Relaxed structures: Ga3AlN2As2

One point defect at a time was put into Ga3AlN2As2: N vacancy; Ga-on-Al antisite; N-on-As antisite. The perfect cell has 32 atoms. Its lattice was held, and the atoms relaxed.

A neutral N vacancy in Ga3AlN2As2 (Cmm2), 32-atom cell, relaxed in PBEsol (VASP):
31
Lattice="-7.1159 0 -5.0737 7.1159 0 -5.0737 0 -7.1855 5.0737" pbc="T T T"
Al -0.069 -3.734 -7.372
Al -3.616 -0.017 -7.308
Ga -0.122 -0.36 -7.154
N -1.966 -0.157 -6.338
Ga 1.425 -1.896 -5.598
Ga -1.63 -5.336 -5.207
Ga -1.927 -1.846 -5.213
As 3.328 -1.592 -4.095
As -3.491 -5.326 -3.717
As -0.08 -1.955 -3.726
As 0.144 -5.561 -3.506
As -3.707 -1.579 -3.527
Ga 3.581 -3.418 -2.421
Ga 0.079 -0.007 -2.352
Ga -3.607 -3.554 -2.2
Al 3.774 -6.858 -2.059
Al 0.05 -3.622 -2.066
N -5.514 -3.775 -1.319
N -1.75 -3.594 -1.313
N 5.356 -3.588 -1.287
N 1.875 -3.414 -1.314
N 1.81 -0.007 -1.287
Ga 2.131 -5.315 -0.563
Ga -1.721 -5.435 -0.373
Ga -1.837 -1.757 -0.378
Ga -5.355 -5.452 -0.24
Ga 1.771 -1.734 -0.226
As 0.229 -5.473 1.016
As -3.456 -5.305 1.198
As -0.124 -1.945 1.187
N -1.611 -7.035 3.801

A neutral Ga-on-Al antisite in Ga3AlN2As2 (Cmm2), 32-atom cell, relaxed in PBEsol (VASP):
{"group": "Fmm2", "cell": {"a": 14.232, "b": 14.371, "c": 10.147}, "sites": [["Al", "4a", 0, 0, 0.0353], ["Al", "8b", 0.25, 0.25, 0.0357], ["As", "8c", 0, 0.1216, 0.8758], ["As", "8c", 0, 0.1254, 0.3751], ["As", "16e", 0.2498, 0.1281, 0.8766], ["Ga", "4a", 0, 0, 0.5262], ["Ga", "8c", 0, 0.2486, 0.025], ["Ga", "8d", 0.2492, 0, 0.0233], ["Ga", "16e", 0.1252, 0.1244, 0.7223], ["Ga", "16e", 0.1256, 0.1248, 0.2224], ["N", "8d", 0.1225, 0, 0.1227], ["N", "8d", 0.1255, 0, 0.624], ["N", "16e", 0.1271, 0.25, 0.6225]]}

A neutral N-on-As antisite in Ga3AlN2As2 (Cmm2), 32-atom cell, relaxed in PBEsol (VASP):
32
Lattice="-7.1159 0 -5.0737 7.1159 0 -5.0737 0 -7.1855 5.0737" pbc="T T T"
Al 0.056 -3.623 -7.218
Al -3.558 -0.006 -7.236
N 1.81 -3.614 -6.29
Ga -1.802 -1.852 -5.384
Ga 1.819 -1.728 -5.408
N 3.558 -5.439 -3.761
As 0.021 -5.342 -3.806
As 0.017 -1.835 -3.795
As 3.558 -1.804 -3.779
As -3.558 -1.743 -3.788
Al 3.558 -6.922 -2.474
Ga 3.558 -3.824 -2.534
Ga -0.05 -7.154 -2.268
Ga -3.558 -3.597 -2.265
Al -0.056 -3.623 -2.144
N 1.85 -7.113 -1.394
N 1.76 -3.653 -1.37
N 5.356 -3.653 -1.37
N -5.25 -7.162 -1.212
N -1.866 -7.162 -1.212
N -1.81 -3.614 -1.216
Ga 1.775 -5.392 -0.307
Ga 5.341 -5.392 -0.307
Ga 1.802 -1.852 -0.31
Ga -1.819 -1.728 -0.335
Ga -5.107 -5.41 -0.006
Ga -2.009 -5.41 -0.006
As 3.558 -5.432 1.275
As -0.021 -5.342 1.268
As -0.017 -1.835 1.279
Ga 0.05 -7.154 2.805
N -1.85 -7.113 3.68
